Cubic RePdSb from first principles

RePdSb was built from MoPdSb (F-43m; itself made from CuMnSb by substitution) by replacing Mo by Re.

Method
Structure relaxed by PBE in the program VASP. Also run on that structure: r2SCAN (GPAW). Relaxed separately: the machine-learned potential PET-OMat-S.

Computing times, on virtual CPUs of a shared server
Method | k-points | One run
PBE (VASP) | 10×10×10 | not given
r2SCAN (GPAW) | 10×10×10 | 2.5 min on 2 CPUs
PET-OMat-S | n/a | under 1 s on 1 CPU
One run is the wall time to compute the 3-atom cell from scratch, at fixed geometry with those k-points, plus any analysis of its bands, orbitals and charges, which differs between methods.

A machine-learned potential finds that this structure, once disturbed, distorts and gains at least 132 meV per atom. The density of states is a broadened average over interpolated bands, and can be 20% or more from the value at the Fermi level itself. The Fermi velocity is from interpolated bands, which at times puts it 10 to 20% too low.

Structure
The crystal is cubic (F-43m). Its primitive cell in extended XYZ format, in Å:
3
Lattice="0 3.0853 3.0853 3.0853 0 3.0853 3.0853 3.0853 0" pbc="T T T"
Re 3.085 3.085 3.085
Pd 4.628 4.628 4.628
Sb 0 0 0

Properties
Property | PBE | PET-OMat-S | r2SCAN
Formation energy (eV/atom) | 0.854 | 0.812 | n/a
Volume per atom (Å³) | 19.58 | 20.30 | n/a
Density of states at E_F (states/eV per atom) | 1.68 | n/a | 1.42
Highest phonon at Γ (cm⁻¹) | 161 | 162 | n/a
Mean Fermi velocity (10⁵ m/s) | 1.8 | n/a | 1.9

It has no band gap in PBE, and the states at the Fermi level are mainly Re d and Pd d.

Stability
At 0 K, PBE finds it unstable against strain. In PBE it is unstable against its elements.